Relaxed structures: SnGeO2S2

Hydrostatic pressure was applied to SnGeO2S2. The atoms and the lattice relaxed at each pressure.

SnGeO2S2 (Cmmm), at 4 GPa, relaxed in PBE (VASP):
{"group": "Cmmm", "cell": {"a": 6.562, "b": 8.275, "c": 3.391}, "sites": [["Ge", "2c", 0, 0.5, 0.5], ["O", "4h", 0.1964, 0, 0.5], ["S", "4i", 0, 0.3097, 0], ["Sn", "2a", 0, 0, 0]]}

SnGeO2S2 (Cmmm), at 8 GPa, relaxed in PBE (VASP):
{"group": "Cmmm", "cell": {"a": 6.479, "b": 8.16, "c": 3.375}, "sites": [["Ge", "2c", 0, 0.5, 0.5], ["O", "4h", 0.1972, 0, 0.5], ["S", "4i", 0, 0.3086, 0], ["Sn", "2a", 0, 0, 0]]}

SnGeO2S2 (Cmmm), at 12 GPa, relaxed in PBE (VASP):
{"group": "Cmmm", "cell": {"a": 6.411, "b": 8.067, "c": 3.36}, "sites": [["Ge", "2c", 0, 0.5, 0.5], ["O", "4h", 0.1977, 0, 0.5], ["S", "4i", 0, 0.3079, 0], ["Sn", "2a", 0, 0, 0]]}

SnGeO2S2 (Cmmm), at 16 GPa, relaxed in PBE (VASP):
{"group": "Cmmm", "cell": {"a": 6.353, "b": 7.987, "c": 3.344}, "sites": [["Ge", "2c", 0, 0.5, 0.5], ["O", "4h", 0.198, 0, 0.5], ["S", "4i", 0, 0.3073, 0], ["Sn", "2a", 0, 0, 0]]}
